Relaxed structures: C22H32S4

In C22H32S4, every S atom was replaced by O, Se or Te. Each began in the structure of C22H32S4, and the atoms and the lattice relaxed within its symmetry.

C22H32S4 (P-1), relaxed in r2SCAN+D3(BJ):
{"group": "P-1", "cell": {"a": 6.152, "b": 6.278, "c": 14.109, "alpha": 92.52, "beta": 90.79, "gamma": 110.4}, "sites": [["C", "2i", 0.0569, 0.602, 0.1668], ["C", "2i", 0.0813, 0.8251, 0.8281], ["C", "2i", 0.0943, 0.5096, 0.5274], ["C", "2i", 0.1328, 0.3963, 0.1777], ["C", "2i", 0.2214, 0.8802, 0.9215], ["C", "2i", 0.2457, 0.4178, 0.2776], ["C", "2i", 0.301, 0.3898, 0.0998], ["C", "2i", 0.3312, 0.2209, 0.303], ["C", "2i", 0.3986, 0.4327, 0.6331], ["C", "2i", 0.4513, 0.6436, 0.3026], ["C", "2i", 0.4646, 0.6597, 0.6324], ["H", "2i", 0.024, 0.9674, 0.8135], ["H", "2i", 0.0345, 0.4091, 0.901], ["H", "2i", 0.0574, 0.3855, 0.7763], ["H", "2i", 0.111, 0.4139, 0.3278], ["H", "2i", 0.1203, 0.9077, 0.9806], ["H", "2i", 0.1939, 0.8146, 0.77], ["H", "2i", 0.1967, 0.085, 0.3366], ["H", "2i", 0.2065, 0.7601, 0.1692], ["H", "2i", 0.2259, 0.3952, 0.0299], ["H", "2i", 0.2859, 0.7455, 0.9397], ["H", "2i", 0.3432, 0.2349, 0.0999], ["H", "2i", 0.3723, 0.0357, 0.9173], ["H", "2i", 0.3844, 0.143, 0.2406], ["H", "2i", 0.3905, 0.7709, 0.3371], ["H", "2i", 0.4537, 0.2795, 0.7597], ["H", "2i", 0.4632, 0.5349, 0.1076], ["S", "2i", 0.1515, 0.2709, 0.5665], ["S", "2i", 0.301, 0.7757, 0.5642]]}

C22H32S4 (P-1), relaxed in rVV10:
{"group": "P-1", "cell": {"a": 6.172, "b": 6.241, "c": 14.11, "alpha": 92.28, "beta": 90.36, "gamma": 110.61}, "sites": [["C", "2i", 0.0544, 0.6046, 0.166], ["C", "2i", 0.0834, 0.8286, 0.8283], ["C", "2i", 0.0939, 0.5094, 0.5275], ["C", "2i", 0.1315, 0.3968, 0.1769], ["C", "2i", 0.2243, 0.8844, 0.9218], ["C", "2i", 0.2449, 0.4182, 0.2772], ["C", "2i", 0.3017, 0.3926, 0.0982], ["C", "2i", 0.3302, 0.2186, 0.3027], ["C", "2i", 0.3977, 0.4309, 0.6341], ["C", "2i", 0.4523, 0.6469, 0.3015], ["C", "2i", 0.465, 0.6608, 0.6329], ["H", "2i", 0.0259, 0.9726, 0.8139], ["H", "2i", 0.0372, 0.4066, 0.902], ["H", "2i", 0.0613, 0.384, 0.7765], ["H", "2i", 0.1098, 0.414, 0.3281], ["H", "2i", 0.1225, 0.9105, 0.9818], ["H", "2i", 0.1945, 0.0802, 0.337], ["H", "2i", 0.1971, 0.8195, 0.7695], ["H", "2i", 0.2042, 0.7658, 0.168], ["H", "2i", 0.2262, 0.3955, 0.0277], ["H", "2i", 0.2904, 0.7488, 0.9398], ["H", "2i", 0.3476, 0.2378, 0.0989], ["H", "2i", 0.3752, 0.0432, 0.917], ["H", "2i", 0.3835, 0.1399, 0.2398], ["H", "2i", 0.3918, 0.7758, 0.3364], ["H", "2i", 0.4521, 0.2746, 0.7616], ["H", "2i", 0.4632, 0.5422, 0.105], ["S", "2i", 0.15, 0.2663, 0.5673], ["S", "2i", 0.3031, 0.7797, 0.5637]]}

C22H32S4 (P-1), relaxed in r2SCAN+D3(BJ)-ATM:
{"group": "P-1", "cell": {"a": 6.171, "b": 6.318, "c": 14.165, "alpha": 92.56, "beta": 91.05, "gamma": 110.36}, "sites": [["C", "2i", 0.0575, 0.6006, 0.1671], ["C", "2i", 0.0801, 0.8238, 0.828], ["C", "2i", 0.0942, 0.5096, 0.5274], ["C", "2i", 0.1333, 0.3962, 0.1781], ["C", "2i", 0.22, 0.8786, 0.9214], ["C", "2i", 0.2461, 0.4177, 0.2779], ["C", "2i", 0.3008, 0.3896, 0.1007], ["C", "2i", 0.3313, 0.2221, 0.3034], ["C", "2i", 0.3987, 0.4336, 0.6328], ["C", "2i", 0.4512, 0.642, 0.303], ["C", "2i", 0.4644, 0.6591, 0.6322], ["H", "2i", 0.0229, 0.9651, 0.8135], ["H", "2i", 0.0337, 0.4106, 0.9006], ["H", "2i", 0.0566, 0.387, 0.7764], ["H", "2i", 0.112, 0.4143, 0.3276], ["H", "2i", 0.1193, 0.9058, 0.9801], ["H", "2i", 0.1922, 0.8132, 0.7704], ["H", "2i", 0.1975, 0.0875, 0.3369], ["H", "2i", 0.2064, 0.7577, 0.1699], ["H", "2i", 0.2255, 0.3948, 0.031], ["H", "2i", 0.2848, 0.745, 0.9395], ["H", "2i", 0.3429, 0.2356, 0.1008], ["H", "2i", 0.3701, 0.0334, 0.9174], ["H", "2i", 0.3835, 0.1439, 0.2413], ["H", "2i", 0.391, 0.7687, 0.3373], ["H", "2i", 0.4545, 0.2817, 0.759], ["H", "2i", 0.4624, 0.5338, 0.1087], ["S", "2i", 0.1517, 0.2727, 0.5665], ["S", "2i", 0.3005, 0.7742, 0.5642]]}

C22H32O4 (P-1), relaxed in r2SCAN+D3(BJ):
{"group": "P-1", "cell": {"a": 6.085, "b": 6.185, "c": 13.478, "alpha": 86.23, "beta": 85.88, "gamma": 66.13}, "sites": [["C", "2i", 0.0622, 0.4193, 0.8279], ["C", "2i", 0.0915, 0.1386, 0.186], ["C", "2i", 0.1002, 0.4843, 0.4724], ["C", "2i", 0.1352, 0.6287, 0.8086], ["C", "2i", 0.2288, 0.0894, 0.0853], ["C", "2i", 0.2469, 0.615, 0.7016], ["C", "2i", 0.3124, 0.6205, 0.8852], ["C", "2i", 0.3346, 0.8175, 0.6681], ["C", "2i", 0.3786, 0.5518, 0.3834], ["C", "2i", 0.4412, 0.3212, 0.3888], ["C", "2i", 0.4569, 0.3688, 0.6784], ["H", "2i", 0.0306, 0.5726, 0.0993], ["H", "2i", 0.0399, 0.9916, 0.2081], ["H", "2i", 0.0579, 0.5811, 0.2286], ["H", "2i", 0.1047, 0.6359, 0.6524], ["H", "2i", 0.121, 0.0713, 0.0278], ["H", "2i", 0.2012, 0.9569, 0.624], ["H", "2i", 0.2107, 0.1415, 0.2425], ["H", "2i", 0.2183, 0.2504, 0.8266], ["H", "2i", 0.2442, 0.6008, 0.9608], ["H", "2i", 0.2885, 0.2287, 0.0598], ["H", "2i", 0.3446, 0.7821, 0.8812], ["H", "2i", 0.3682, 0.9004, 0.7314], ["H", "2i", 0.3895, 0.9247, 0.0891], ["H", "2i", 0.3921, 0.2575, 0.64], ["H", "2i", 0.4597, 0.7304, 0.2544], ["H", "2i", 0.486, 0.472, 0.8742], ["O", "2i", 0.1608, 0.6691, 0.435], ["O", "2i", 0.2704, 0.2636, 0.4449]]}

C22H32O4 (P-1), relaxed in rVV10:
{"group": "P-1", "cell": {"a": 6.096, "b": 6.145, "c": 13.478, "alpha": 86.07, "beta": 86.26, "gamma": 66.01}, "sites": [["C", "2i", 0.0587, 0.4164, 0.8284], ["C", "2i", 0.0965, 0.135, 0.1854], ["C", "2i", 0.1003, 0.4841, 0.4723], ["C", "2i", 0.132, 0.6289, 0.809], ["C", "2i", 0.2332, 0.0864, 0.0842], ["C", "2i", 0.2426, 0.6165, 0.7013], ["C", "2i", 0.3117, 0.6191, 0.8862], ["C", "2i", 0.3302, 0.8221, 0.6674], ["C", "2i", 0.38, 0.5524, 0.3828], ["C", "2i", 0.4436, 0.3185, 0.3886], ["C", "2i", 0.4539, 0.3669, 0.678], ["H", "2i", 0.0342, 0.5763, 0.0985], ["H", "2i", 0.0458, 0.9852, 0.2075], ["H", "2i", 0.0628, 0.5833, 0.2287], ["H", "2i", 0.0988, 0.6388, 0.6517], ["H", "2i", 0.1242, 0.0682, 0.0261], ["H", "2i", 0.1964, 0.9628, 0.6219], ["H", "2i", 0.2156, 0.2448, 0.8275], ["H", "2i", 0.2175, 0.1368, 0.2424], ["H", "2i", 0.2449, 0.5979, 0.9624], ["H", "2i", 0.292, 0.2284, 0.0586], ["H", "2i", 0.3438, 0.7832, 0.8823], ["H", "2i", 0.3625, 0.9073, 0.731], ["H", "2i", 0.3892, 0.2556, 0.6382], ["H", "2i", 0.3954, 0.9196, 0.0883], ["H", "2i", 0.4633, 0.7359, 0.2541], ["H", "2i", 0.4865, 0.4687, 0.8752], ["O", "2i", 0.1604, 0.6728, 0.4344], ["O", "2i", 0.2723, 0.259, 0.4452]]}

C22H32O4 (P-1), relaxed in r2SCAN+D3(BJ)-ATM:
{"group": "P-1", "cell": {"a": 6.112, "b": 6.233, "c": 13.519, "alpha": 86.12, "beta": 85.71, "gamma": 66.03}, "sites": [["C", "2i", 0.0639, 0.4214, 0.8275], ["C", "2i", 0.0894, 0.1392, 0.1866], ["C", "2i", 0.0997, 0.4844, 0.4723], ["C", "2i", 0.1367, 0.6293, 0.808], ["C", "2i", 0.2267, 0.0898, 0.0861], ["C", "2i", 0.2488, 0.6153, 0.7013], ["C", "2i", 0.3128, 0.6209, 0.8845], ["C", "2i", 0.3364, 0.8162, 0.6677], ["C", "2i", 0.3779, 0.5508, 0.3838], ["C", "2i", 0.4403, 0.3219, 0.3892], ["C", "2i", 0.4584, 0.3705, 0.6782], ["H", "2i", 0.0284, 0.5706, 0.0997], ["H", "2i", 0.0379, 0.9933, 0.209], ["H", "2i", 0.0559, 0.5788, 0.2286], ["H", "2i", 0.1075, 0.6361, 0.6521], ["H", "2i", 0.1192, 0.0721, 0.0289], ["H", "2i", 0.2036, 0.955, 0.6238], ["H", "2i", 0.2081, 0.1418, 0.2429], ["H", "2i", 0.2196, 0.2536, 0.8262], ["H", "2i", 0.2446, 0.6009, 0.9599], ["H", "2i", 0.2864, 0.2278, 0.0605], ["H", "2i", 0.3444, 0.7816, 0.8805], ["H", "2i", 0.3699, 0.8982, 0.7308], ["H", "2i", 0.3866, 0.926, 0.0901], ["H", "2i", 0.3939, 0.2598, 0.6403], ["H", "2i", 0.4585, 0.7279, 0.2547], ["H", "2i", 0.4861, 0.4735, 0.8734], ["O", "2i", 0.1602, 0.6676, 0.435], ["O", "2i", 0.2696, 0.265, 0.445]]}

C22H32Se4 (P-1), relaxed in rVV10:
{"group": "P-1", "cell": {"a": 6.132, "b": 6.447, "c": 14.537, "alpha": 85.1, "beta": 89.32, "gamma": 70.07}, "sites": [["C", "2i", 0.0498, 0.3994, 0.1596], ["C", "2i", 0.0855, 0.1825, 0.8376], ["C", "2i", 0.0888, 0.4919, 0.5285], ["C", "2i", 0.1283, 0.5998, 0.1698], ["C", "2i", 0.2232, 0.1243, 0.9292], ["C", "2i", 0.2368, 0.574, 0.268], ["C", "2i", 0.3035, 0.6089, 0.0943], ["C", "2i", 0.3165, 0.7689, 0.293], ["C", "2i", 0.4063, 0.5684, 0.6441], ["C", "2i", 0.4472, 0.3561, 0.2932], ["C", "2i", 0.4787, 0.3469, 0.6435], ["H", "2i", 0.0269, 0.0436, 0.8246], ["H", "2i", 0.0339, 0.5883, 0.908], ["H", "2i", 0.0734, 0.6128, 0.7863], ["H", "2i", 0.1, 0.5698, 0.317], ["H", "2i", 0.1193, 0.0935, 0.9874], ["H", "2i", 0.1776, 0.8967, 0.3258], ["H", "2i", 0.1985, 0.2435, 0.1652], ["H", "2i", 0.2022, 0.1943, 0.7806], ["H", "2i", 0.229, 0.6164, 0.0252], ["H", "2i", 0.2879, 0.2557, 0.9463], ["H", "2i", 0.3559, 0.7554, 0.0962], ["H", "2i", 0.3691, 0.8534, 0.2319], ["H", "2i", 0.3748, 0.9727, 0.9256], ["H", "2i", 0.3882, 0.2263, 0.3278], ["H", "2i", 0.4544, 0.714, 0.7676], ["H", "2i", 0.4614, 0.4614, 0.101], ["Se", "2i", 0.138, 0.7483, 0.5731], ["Se", "2i", 0.3203, 0.2104, 0.5697]]}

C22H32Se4 (P-1), relaxed in r2SCAN+D3(BJ)-ATM:
{"group": "P-1", "cell": {"a": 6.154, "b": 6.517, "c": 14.566, "alpha": 95.11, "beta": 90.32, "gamma": 109.35}, "sites": [["C", "2i", 0.057, 0.6017, 0.1611], ["C", "2i", 0.0799, 0.8076, 0.8371], ["C", "2i", 0.0895, 0.5083, 0.5283], ["C", "2i", 0.1323, 0.4031, 0.172], ["C", "2i", 0.214, 0.864, 0.9294], ["C", "2i", 0.2379, 0.4279, 0.2704], ["C", "2i", 0.3048, 0.3899, 0.0984], ["C", "2i", 0.3171, 0.2362, 0.2957], ["C", "2i", 0.4079, 0.4333, 0.641], ["C", "2i", 0.4443, 0.6412, 0.2971], ["C", "2i", 0.4778, 0.6506, 0.6412], ["H", "2i", 0.0235, 0.9449, 0.8232], ["H", "2i", 0.0267, 0.411, 0.9063], ["H", "2i", 0.0629, 0.3829, 0.7858], ["H", "2i", 0.1018, 0.4329, 0.3175], ["H", "2i", 0.1098, 0.894, 0.986], ["H", "2i", 0.1812, 0.1137, 0.3284], ["H", "2i", 0.1954, 0.7928, 0.7818], ["H", "2i", 0.2049, 0.7526, 0.167], ["H", "2i", 0.2332, 0.3884, 0.0296], ["H", "2i", 0.2787, 0.7349, 0.9467], ["H", "2i", 0.3502, 0.2419, 0.0994], ["H", "2i", 0.3629, 0.0123, 0.9275], ["H", "2i", 0.3664, 0.1507, 0.2353], ["H", "2i", 0.3852, 0.7678, 0.3321], ["H", "2i", 0.4604, 0.289, 0.7625], ["H", "2i", 0.4638, 0.5299, 0.1075], ["Se", "2i", 0.1413, 0.2595, 0.5714], ["Se", "2i", 0.3144, 0.7825, 0.5701]]}

C22H32Te4 (P-1), relaxed in rVV10:
{"group": "P-1", "cell": {"a": 5.818, "b": 6.836, "c": 16.206, "alpha": 84.94, "beta": 88.87, "gamma": 66.31}, "sites": [["C", "2i", 0.0716, 0.3926, 0.148], ["C", "2i", 0.0752, 0.4924, 0.5321], ["C", "2i", 0.1059, 0.2022, 0.8496], ["C", "2i", 0.1361, 0.5871, 0.1588], ["C", "2i", 0.2315, 0.1339, 0.9357], ["C", "2i", 0.2418, 0.5628, 0.2482], ["C", "2i", 0.3023, 0.7529, 0.2725], ["C", "2i", 0.3261, 0.5965, 0.0929], ["C", "2i", 0.3856, 0.5698, 0.6655], ["C", "2i", 0.4812, 0.3559, 0.2728], ["C", "2i", 0.4837, 0.3545, 0.6657], ["H", "2i", 0.0185, 0.5926, 0.9126], ["H", "2i", 0.0558, 0.6231, 0.8033], ["H", "2i", 0.0609, 0.0703, 0.8309], ["H", "2i", 0.0937, 0.5562, 0.2906], ["H", "2i", 0.1143, 0.0889, 0.981], ["H", "2i", 0.1385, 0.8767, 0.2991], ["H", "2i", 0.2408, 0.2199, 0.804], ["H", "2i", 0.2418, 0.2425, 0.1517], ["H", "2i", 0.2542, 0.6001, 0.0304], ["H", "2i", 0.2736, 0.2605, 0.9605], ["H", "2i", 0.3593, 0.8343, 0.2191], ["H", "2i", 0.3654, 0.7405, 0.0948], ["H", "2i", 0.3978, 0.7062, 0.7804], ["H", "2i", 0.4098, 0.9933, 0.9331], ["H", "2i", 0.4309, 0.2252, 0.2999], ["H", "2i", 0.4945, 0.5444, 0.8991], ["Te", "2i", 0.0803, 0.7673, 0.5866], ["Te", "2i", 0.3497, 0.1928, 0.5868]]}

C22H32Te4 (P-1), relaxed in r2SCAN+D3(BJ)-ATM:
{"group": "P-1", "cell": {"a": 5.943, "b": 6.98, "c": 15.873, "alpha": 84.31, "beta": 89.24, "gamma": 67.04}, "sites": [["C", "2i", 0.0704, 0.4077, 0.1509], ["C", "2i", 0.0778, 0.4914, 0.5317], ["C", "2i", 0.0921, 0.2, 0.8497], ["C", "2i", 0.1386, 0.595, 0.1603], ["C", "2i", 0.2212, 0.1396, 0.9363], ["C", "2i", 0.2433, 0.5712, 0.2509], ["C", "2i", 0.3095, 0.7537, 0.2741], ["C", "2i", 0.3224, 0.6025, 0.0931], ["C", "2i", 0.3924, 0.5613, 0.662], ["C", "2i", 0.4711, 0.3688, 0.2769], ["C", "2i", 0.4816, 0.3524, 0.6632], ["H", "2i", 0.0142, 0.5796, 0.9112], ["H", "2i", 0.0418, 0.0719, 0.8346], ["H", "2i", 0.057, 0.6033, 0.8005], ["H", "2i", 0.0993, 0.5669, 0.2939], ["H", "2i", 0.1075, 0.106, 0.9854], ["H", "2i", 0.1546, 0.8749, 0.3006], ["H", "2i", 0.2198, 0.2126, 0.8012], ["H", "2i", 0.232, 0.2614, 0.1572], ["H", "2i", 0.2517, 0.6027, 0.03], ["H", "2i", 0.2739, 0.2616, 0.9563], ["H", "2i", 0.3611, 0.7429, 0.093], ["H", "2i", 0.3663, 0.8307, 0.2192], ["H", "2i", 0.3877, 0.9987, 0.9351], ["H", "2i", 0.415, 0.6939, 0.7768], ["H", "2i", 0.418, 0.2445, 0.306], ["H", "2i", 0.4952, 0.4669, 0.1026], ["Te", "2i", 0.0954, 0.7533, 0.5837], ["Te", "2i", 0.339, 0.2017, 0.5856]]}

C22H32Se4 (P-1), held on the lattice of C22H32S4, relaxed in r2SCAN+D3(BJ):
{"group": "P-1", "cell": {"a": 6.155, "b": 6.279, "c": 14.097, "alpha": 92.53, "beta": 90.79, "gamma": 110.35}, "sites": [["C", "2i", 0.0377, 0.6037, 0.1596], ["C", "2i", 0.0906, 0.5081, 0.5285], ["C", "2i", 0.0939, 0.823, 0.8359], ["C", "2i", 0.1171, 0.4004, 0.17], ["C", "2i", 0.2289, 0.4227, 0.2697], ["C", "2i", 0.2335, 0.8809, 0.9293], ["C", "2i", 0.2885, 0.3969, 0.093], ["C", "2i", 0.3145, 0.2265, 0.2943], ["C", "2i", 0.4141, 0.4288, 0.6421], ["C", "2i", 0.4342, 0.6479, 0.2944], ["C", "2i", 0.4809, 0.6553, 0.6416], ["H", "2i", 0.0341, 0.9635, 0.821], ["H", "2i", 0.0533, 0.4073, 0.9082], ["H", "2i", 0.0781, 0.3871, 0.7835], ["H", "2i", 0.0946, 0.4189, 0.32], ["H", "2i", 0.132, 0.9091, 0.9882], ["H", "2i", 0.1808, 0.0902, 0.3279], ["H", "2i", 0.1853, 0.7632, 0.1628], ["H", "2i", 0.2074, 0.8138, 0.778], ["H", "2i", 0.2127, 0.3938, 0.0226], ["H", "2i", 0.2991, 0.7475, 0.9483], ["H", "2i", 0.3392, 0.2472, 0.0955], ["H", "2i", 0.3668, 0.1485, 0.2316], ["H", "2i", 0.3731, 0.7741, 0.3299], ["H", "2i", 0.3832, 0.0367, 0.9245], ["H", "2i", 0.446, 0.5472, 0.0998], ["H", "2i", 0.4724, 0.2735, 0.768], ["Se", "2i", 0.1465, 0.2485, 0.5718], ["Se", "2i", 0.3149, 0.7928, 0.5687]]}

C22H32Se4 (P-1), held on the lattice of C22H32S4, relaxed in rVV10:
{"group": "P-1", "cell": {"a": 6.177, "b": 6.24, "c": 14.105, "alpha": 92.31, "beta": 90.37, "gamma": 110.6}, "sites": [["C", "2i", 0.0332, 0.6067, 0.1589], ["C", "2i", 0.0895, 0.5074, 0.5288], ["C", "2i", 0.097, 0.8262, 0.8362], ["C", "2i", 0.1143, 0.4018, 0.169], ["C", "2i", 0.2271, 0.4243, 0.2688], ["C", "2i", 0.2377, 0.8859, 0.9295], ["C", "2i", 0.2879, 0.4011, 0.0913], ["C", "2i", 0.3133, 0.2257, 0.293], ["C", "2i", 0.4138, 0.4254, 0.644], ["C", "2i", 0.434, 0.6527, 0.293], ["C", "2i", 0.4819, 0.6548, 0.643], ["H", "2i", 0.0365, 0.968, 0.8213], ["H", "2i", 0.0582, 0.4042, 0.909], ["H", "2i", 0.0841, 0.3859, 0.7836], ["H", "2i", 0.0927, 0.4195, 0.3202], ["H", "2i", 0.1358, 0.9128, 0.9893], ["H", "2i", 0.1788, 0.086, 0.3269], ["H", "2i", 0.1806, 0.7697, 0.1618], ["H", "2i", 0.2115, 0.8185, 0.7775], ["H", "2i", 0.2122, 0.3955, 0.0204], ["H", "2i", 0.3057, 0.7523, 0.9483], ["H", "2i", 0.3423, 0.2519, 0.0944], ["H", "2i", 0.3662, 0.1481, 0.2296], ["H", "2i", 0.373, 0.7801, 0.329], ["H", "2i", 0.3871, 0.0455, 0.9239], ["H", "2i", 0.4443, 0.5559, 0.0973], ["H", "2i", 0.4726, 0.2665, 0.7702], ["Se", "2i", 0.1435, 0.2411, 0.5733], ["Se", "2i", 0.3185, 0.7973, 0.5687]]}

C22H32Se4 (P-1), held on the lattice of C22H32S4, relaxed in r2SCAN+D3(BJ)-ATM:
{"group": "P-1", "cell": {"a": 6.174, "b": 6.32, "c": 14.164, "alpha": 92.56, "beta": 91.05, "gamma": 110.34}, "sites": [["C", "2i", 0.039, 0.6013, 0.1593], ["C", "2i", 0.0907, 0.5083, 0.5284], ["C", "2i", 0.0932, 0.8226, 0.836], ["C", "2i", 0.1176, 0.3991, 0.1704], ["C", "2i", 0.228, 0.4216, 0.2703], ["C", "2i", 0.2319, 0.8795, 0.9294], ["C", "2i", 0.2892, 0.3949, 0.0946], ["C", "2i", 0.3127, 0.2265, 0.2955], ["C", "2i", 0.415, 0.4306, 0.6416], ["C", "2i", 0.4327, 0.6454, 0.2954], ["C", "2i", 0.4818, 0.6556, 0.641], ["H", "2i", 0.0342, 0.9625, 0.821], ["H", "2i", 0.0496, 0.4095, 0.9089], ["H", "2i", 0.0783, 0.3897, 0.785], ["H", "2i", 0.0933, 0.4184, 0.3197], ["H", "2i", 0.1305, 0.9077, 0.9878], ["H", "2i", 0.1795, 0.0926, 0.3295], ["H", "2i", 0.1862, 0.7598, 0.1633], ["H", "2i", 0.2066, 0.8131, 0.7787], ["H", "2i", 0.2144, 0.3916, 0.0241], ["H", "2i", 0.2967, 0.7466, 0.9484], ["H", "2i", 0.3394, 0.246, 0.0974], ["H", "2i", 0.3629, 0.1469, 0.2334], ["H", "2i", 0.3719, 0.7704, 0.331], ["H", "2i", 0.3816, 0.0342, 0.9251], ["H", "2i", 0.4464, 0.5441, 0.1017], ["H", "2i", 0.4749, 0.2759, 0.7666], ["Se", "2i", 0.1471, 0.2508, 0.5718], ["Se", "2i", 0.3148, 0.7918, 0.5685]]}
